Computed properties of Mn2Fe5Al (I4/mmm)

The starting structure is a calculated one from the Alexandria database (agm005965438).

We optimised the atoms and lattice with plane-wave PBEsol, keeping the symmetry. We then ran the hybrid HSE06 on the result. For comparison we relaxed it with the machine-learned potential MACE-MPA-0.

Computing times, on virtual CPUs of a shared AMD EPYC server
Method | k-points | One run
PBEsol | 9×9×9 | 60 s on 1 CPU
HSE06 | 9×9×9 | 64 s on 16 CPUs
HISS | 9×9×9 | 58 s on 16 CPUs
MACE-MPA-0 | n/a | under 1 s on 1 CPU
PBEsol+DMFT (w2dynamics) | 10×10×10 | not given
One run is the wall time to compute the 8-atom cell from scratch, at fixed geometry with those k-points, plus any analysis of its bands, orbitals and charges, which differs between methods. DMFT's k-points and times are for primitive cells, which can have fewer atoms, and one run covers its bands and all the iterations of its loop.

The formation energy's elemental references include antiferromagnetic fcc Mn. HSE06 tends to make a metal's bands too wide and its moments too large, so a GGA is often nearer to measurement. The density of states is a broadened average over interpolated bands, and can be 20% or more from the value at the Fermi level itself. Bulk Mn2Fe5Al was computed with parallel spins. At its relaxed geometry under PBEsol, one antiparallel start ends within 15 meV per magnetic atom, so the true order is left open. A review of the runs doubts the spin moment per atom, density of states and formation energy from HSE06 and HISS, as the run may have ended in a false, metastable or unconverged electronic or spin state.

data_Mn2Fe5Al
_symmetry_space_group_name_H-M 'I4/mmm'
_symmetry_Int_Tables_number 139
_cell_length_a 3.864
_cell_length_b 3.864
_cell_length_c 11.608
_cell_angle_alpha 90
_cell_angle_beta 90
_cell_angle_gamma 90
loop_
_atom_site_label
_atom_site_fract_x
_atom_site_fract_y
_atom_site_fract_z
Al1 0 0 0.5
Mn1 0 0 0.2515
Fe1 0 0 0
Fe2 0 0.5 0.1307

Property | PBEsol | HSE06 | MACE-MPA-0
Formation energy (eV/atom) | −0.058 | n/a | −0.052
Spin moment per atom (μB) | 1.20 | 2.14 | n/a
Volume per atom (Å³) | 10.83 | n/a | 11.47
Bulk modulus (GPa) | 212 | n/a | 141
Density of states at E_F (states/eV per atom) | 1.23 | 0.33 | n/a
Shear modulus (GPa) | 85 | n/a | 72

It has no band gap in PBEsol, and the states at the Fermi level are mainly Fe d and Mn d. It has none in HSE06 or HISS either. r2SCAN in a DFT program has no result, as it relaxes the crystal to another structure. Dynamical mean-field theory (PBEsol+DMFT in w2dynamics; U = 6.6 eV and J = 0.82 eV on Fe d; U = 6 eV and J = 0.76 eV on Mn d) describes the paramagnet at 600 K. Such results depend on U and J. The paramagnet is a metal whose carriers scatter off the localised d electrons of Fe, so no mass enhancement is given. It has unscreened d moments of up to 2.3 μB.

At 0 K, PBEsol finds no imaginary vibration at the zone centre.